Relaxed structures: CdHg4SeTe4

Films of CdHg4SeTe4 with (010) faces were cut to different thicknesses. Each has the bulk's composition, and bare surfaces. Indices refer to the conventional cell of the ordered crystal (Imm2). On the tetragonal axes of the simpler crystal in which Se and Te aren't told apart, (010) is of the type {100}. The in-plane lattice was held at the bulk's, and all atoms relaxed.

The (010) surface of CdHg4SeTe4 (Imm2), 4.6 Å film, relaxed in r2SCAN:
20
Lattice="4.6054 0 0 0 32.2561 0 0 0 15.2815" pbc="T T F"
Te 0 24.006 6.148
Te 0 11.071 6.177
Te 0 30.4 6.172
Te 0 4.616 6.255
Se 0 17.447 6.473
Hg 2.303 3.391 7.249
Hg 2.303 22.813 7.203
Hg 2.303 9.916 7.274
Cd 2.303 29.269 7.277
Hg 2.303 16.414 7.363
Hg 0 0.286 7.918
Cd 0 13.141 8.005
Hg 0 19.519 8.033
Hg 0 26.044 8.007
Hg 0 6.685 8.078
Se 2.303 1.319 8.808
Te 2.303 20.744 9.027
Te 2.303 7.877 9.133
Te 2.303 14.272 9.11
Te 2.303 27.199 9.105

The (010) surface of CdHg4SeTe4 (Imm2), 4.6 Å film, relaxed in PBEsol:
20
Lattice="4.5617 0 0 0 31.9532 0 0 0 15.2815" pbc="T T F"
Te 0 10.968 6.178
Te 0 23.79 6.152
Te 0 30.11 6.177
Te 0 4.581 6.267
Se 0 17.283 6.477
Hg 2.281 3.358 7.247
Hg 2.281 22.602 7.194
Hg 2.281 9.825 7.27
Cd 2.281 28.985 7.276
Hg 2.281 16.254 7.361
Hg 0 0.277 7.92
Cd 0 13.008 8.006
Hg 0 19.334 8.035
Hg 0 25.801 8.011
Hg 0 6.626 8.087
Se 2.281 1.306 8.805
Te 2.281 20.557 9.014
Te 2.281 7.813 9.129
Te 2.281 14.133 9.104
Te 2.281 26.945 9.104

The (010) surface of CdHg4SeTe4 (Imm2), 6.8 Å film, relaxed in r2SCAN:
30
Lattice="4.6054 0 0 0 32.2561 0 0 0 17.5631" pbc="T T F"
Te 0 30.812 6.214
Te 0 4.619 6.28
Te 0 11.277 6.296
Te 0 24.262 6.272
Se 0 17.731 6.428
Cd 2.303 29.437 6.936
Hg 2.303 3.269 7.037
Hg 2.303 9.9 7.025
Hg 2.303 16.545 6.994
Hg 2.303 22.883 6.99
Se 2.303 1.295 8.782
Hg 0 5.943 8.782
Te 2.303 7.725 8.782
Cd 0 12.64 8.782
Te 2.303 14.372 8.782
Hg 0 18.986 8.782
Te 2.303 20.737 8.782
Hg 0 25.557 8.782
Te 2.303 27.341 8.782
Hg 0 31.969 8.782
Hg 2.303 3.269 10.526
Hg 2.303 9.9 10.539
Hg 2.303 16.545 10.569
Hg 2.303 22.883 10.573
Cd 2.303 29.437 10.627
Se 0 17.731 11.135
Te 0 4.619 11.283
Te 0 11.277 11.267
Te 0 24.262 11.291
Te 0 30.812 11.349

The (010) surface of CdHg4SeTe4 (Imm2), 6.8 Å film, relaxed in PBEsol:
30
Lattice="4.5617 0 0 0 31.9532 0 0 0 17.5631" pbc="T T F"
Te 0 30.518 6.236
Te 0 4.585 6.304
Te 0 11.177 6.313
Te 0 24.036 6.293
Se 0 17.566 6.447
Hg 2.281 9.81 7.043
Hg 2.281 16.384 7.017
Hg 2.281 22.665 7.008
Cd 2.281 29.155 6.964
Hg 2.281 3.242 7.06
Se 2.281 1.273 8.782
Hg 0 5.907 8.782
Te 2.281 7.649 8.782
Cd 0 12.518 8.782
Te 2.281 14.222 8.782
Hg 0 18.816 8.782
Te 2.281 20.534 8.782
Hg 0 25.325 8.782
Te 2.281 27.067 8.782
Hg 0 31.677 8.782
Hg 2.281 3.242 10.503
Hg 2.281 9.81 10.52
Hg 2.281 16.384 10.546
Hg 2.281 22.665 10.555
Cd 2.281 29.155 10.599
Se 0 17.566 11.116
Te 0 11.177 11.25
Te 0 4.585 11.259
Te 0 24.036 11.27
Te 0 30.518 11.327

The (010) surface of CdHg4SeTe4 (Imm2), 9.1 Å film, relaxed in r2SCAN:
40
Lattice="4.6054 0 0 0 32.2561 0 0 0 19.8446" pbc="T T F"
Te 0 11.173 6.067
Se 0 17.653 6.229
Te 0 24.134 6.223
Te 0 4.43 6.278
Te 0 30.765 6.319
Hg 2.303 9.941 7.04
Hg 2.303 16.556 6.986
Hg 2.303 22.847 7.173
Cd 2.303 29.51 7.257
Hg 2.303 3.267 7.368
Hg 0 6.37 8.245
Cd 0 12.825 8.321
Hg 0 19.282 8.274
Hg 0 25.798 8.432
Hg 0 0.056 8.642
Te 2.303 14.419 8.764
Te 2.303 7.884 8.904
Te 2.303 20.755 8.965
Te 2.303 27.359 9.032
Se 2.303 1.409 9.187
Se 0 17.537 10.658
Te 0 11.231 10.813
Te 0 4.627 10.879
Te 0 24.012 10.941
Te 0 30.547 11.081
Hg 2.303 16.184 11.203
Hg 2.303 9.67 11.413
Cd 2.303 28.953 11.524
Hg 2.303 3.154 11.57
Hg 2.303 22.498 11.6
Hg 0 19.395 12.477
Cd 0 13.382 12.588
Hg 0 6.719 12.672
Hg 0 26.069 12.805
Hg 0 0.428 12.858
Te 2.303 14.637 13.525
Se 2.303 1.525 13.616
Te 2.303 8.006 13.621
Te 2.303 20.558 13.567
Te 2.303 27.301 13.777

The (010) surface of CdHg4SeTe4 (Imm2), 9.1 Å film, relaxed in PBEsol:
40
Lattice="4.5617 0 0 0 31.9532 0 0 0 19.8446" pbc="T T F"
Te 0 11.101 6.106
Te 0 4.437 6.322
Se 0 17.532 6.283
Te 0 23.945 6.255
Te 0 30.489 6.348
Hg 2.281 16.422 6.995
Hg 2.281 9.863 7.051
Hg 2.281 22.653 7.156
Cd 2.281 29.222 7.26
Hg 2.281 3.254 7.358
Hg 0 6.245 8.405
Cd 0 12.683 8.386
Hg 0 19.032 8.422
Hg 0 25.501 8.537
Hg 0 31.946 8.707
Te 2.281 14.29 8.755
Te 2.281 7.824 8.902
Te 2.281 20.58 8.952
Te 2.281 27.099 9.026
Se 2.281 1.392 9.157
Se 0 17.368 10.687
Te 0 11.123 10.819
Te 0 4.603 10.893
Te 0 23.801 10.942
Hg 2.281 15.969 11.137
Te 0 30.266 11.089
Hg 2.281 9.524 11.307
Hg 2.281 3.055 11.422
Hg 2.281 22.221 11.44
Cd 2.281 28.659 11.458
Hg 0 19.23 12.487
Cd 0 13.246 12.585
Hg 0 6.676 12.688
Hg 0 0.445 12.849
Hg 0 25.84 12.793
Te 2.281 14.512 13.497
Te 2.281 20.414 13.523
Se 2.281 1.556 13.562
Te 2.281 7.968 13.589
Te 2.281 27.078 13.739
